Relaxed structures: BaO

In BaO, a fraction x of the O atoms was replaced by S. Every composition used one cell of 8 atoms with 4 of these sites, and the atoms and the lattice relaxed.

BaO (F-43m), relaxed in PBEsol (Quantum ESPRESSO):
{"group": "F-43m", "cell": {"a": 5.895}, "sites": [["Ba", "4a", 0, 0, 0], ["O", "4d", 0.25, 0.25, 0.75]]}

BaO (F-43m), relaxed in BEEF-vdW (VASP):
{"group": "F-43m", "cell": {"a": 5.992}, "sites": [["Ba", "4a", 0, 0, 0], ["O", "4d", 0.25, 0.25, 0.75]]}

BaO (F-43m), relaxed in LDA (VASP):
{"group": "F-43m", "cell": {"a": 5.799}, "sites": [["Ba", "4a", 0, 0, 0], ["O", "4d", 0.25, 0.25, 0.75]]}

BaO (F-43m), relaxed in HSE06 (VASP):
{"group": "F-43m", "cell": {"a": 5.912}, "sites": [["Ba", "4a", 0, 0, 0], ["O", "4d", 0.25, 0.25, 0.75]]}

BaO (F-43m), relaxed in AM05 (SIESTA):
{"group": "F-43m", "cell": {"a": 5.904}, "sites": [["Ba", "4a", 0, 0, 0], ["O", "4d", 0.25, 0.25, 0.75]]}

Ba4SO3 (P-43m), relaxed in BEEF-vdW (VASP):
{"group": "P-43m", "cell": {"a": 6.241}, "sites": [["Ba", "4e", 0.2273, 0.2273, 0.7727], ["O", "3d", 0, 0, 0.5], ["S", "1b", 0.5, 0.5, 0.5]]}

Ba4SO3 (P-43m), relaxed in HSE06 (VASP):
{"group": "P-43m", "cell": {"a": 6.16}, "sites": [["Ba", "4e", 0.2263, 0.2263, 0.7737], ["O", "3d", 0, 0, 0.5], ["S", "1b", 0.5, 0.5, 0.5]]}

Ba4SO3 (P-43m), relaxed in AM05 (SIESTA):
{"group": "P-43m", "cell": {"a": 6.149}, "sites": [["Ba", "4e", 0.2265, 0.2265, 0.7735], ["O", "3d", 0, 0, 0.5], ["S", "1b", 0.5, 0.5, 0.5]]}

Ba2SO (P-4m2), relaxed in PBEsol (Quantum ESPRESSO):
{"group": "P-4m2", "cell": {"a": 4.552, "c": 6.269}, "sites": [["Ba", "2g", 0, 0.5, 0.3014], ["O", "1d", 0, 0, 0.5], ["S", "1b", 0.5, 0.5, 0]]}

Ba2SO (P-4m2), relaxed in BEEF-vdW (VASP):
{"group": "P-4m2", "cell": {"a": 4.623, "c": 6.418}, "sites": [["Ba", "2g", 0, 0.5, 0.2996], ["O", "1d", 0, 0, 0.5], ["S", "1b", 0.5, 0.5, 0]]}

Ba2SO (P-4m2), relaxed in HSE06 (VASP):
{"group": "P-4m2", "cell": {"a": 4.578, "c": 6.32}, "sites": [["Ba", "2g", 0, 0.5, 0.3016], ["O", "1d", 0, 0, 0.5], ["S", "1b", 0.5, 0.5, 0]]}

Ba2SO (P-4m2), relaxed in AM05 (SIESTA):
{"group": "P-4m2", "cell": {"a": 4.54, "c": 6.385}, "sites": [["Ba", "2g", 0, 0.5, 0.3], ["O", "1d", 0, 0, 0.5], ["S", "1b", 0.5, 0.5, 0]]}

Ba4S3O (P-43m), relaxed in BEEF-vdW (VASP):
{"group": "P-43m", "cell": {"a": 6.778}, "sites": [["Ba", "4e", 0.2745, 0.2745, 0.7255], ["O", "1b", 0.5, 0.5, 0.5], ["S", "3d", 0, 0, 0.5]]}

Ba4S3O (P-43m), relaxed in r2SCAN (VASP):
{"group": "P-43m", "cell": {"a": 6.726}, "sites": [["Ba", "4e", 0.2756, 0.2756, 0.7244], ["O", "1b", 0.5, 0.5, 0.5], ["S", "3d", 0, 0, 0.5]]}

Ba4S3O (P-43m), relaxed in HSE06 (VASP):
{"group": "P-43m", "cell": {"a": 6.711}, "sites": [["Ba", "4e", 0.2752, 0.2752, 0.7248], ["O", "1b", 0.5, 0.5, 0.5], ["S", "3d", 0, 0, 0.5]]}

Ba4S3O (P-43m), relaxed in AM05 (SIESTA):
{"group": "P-43m", "cell": {"a": 6.692}, "sites": [["Ba", "4e", 0.275, 0.275, 0.725], ["O", "1b", 0.5, 0.5, 0.5], ["S", "3d", 0, 0, 0.5]]}

BaS (F-43m), relaxed in PBEsol (Quantum ESPRESSO):
{"group": "F-43m", "cell": {"a": 6.951}, "sites": [["Ba", "4a", 0, 0, 0], ["S", "4d", 0.25, 0.25, 0.75]]}

BaS (F-43m), relaxed in BEEF-vdW (VASP):
{"group": "F-43m", "cell": {"a": 7.076}, "sites": [["Ba", "4a", 0, 0, 0], ["S", "4d", 0.25, 0.25, 0.75]]}

BaS (F-43m), relaxed in r2SCAN (VASP):
{"group": "F-43m", "cell": {"a": 7.034}, "sites": [["Ba", "4a", 0, 0, 0], ["S", "4d", 0.25, 0.25, 0.75]]}

BaS (F-43m), relaxed in HSE06 (VASP):
{"group": "F-43m", "cell": {"a": 7.017}, "sites": [["Ba", "4a", 0, 0, 0], ["S", "4d", 0.25, 0.25, 0.75]]}

BaS (F-43m), relaxed in AM05 (SIESTA):
{"group": "F-43m", "cell": {"a": 6.992}, "sites": [["Ba", "4a", 0, 0, 0], ["S", "4d", 0.25, 0.25, 0.75]]}
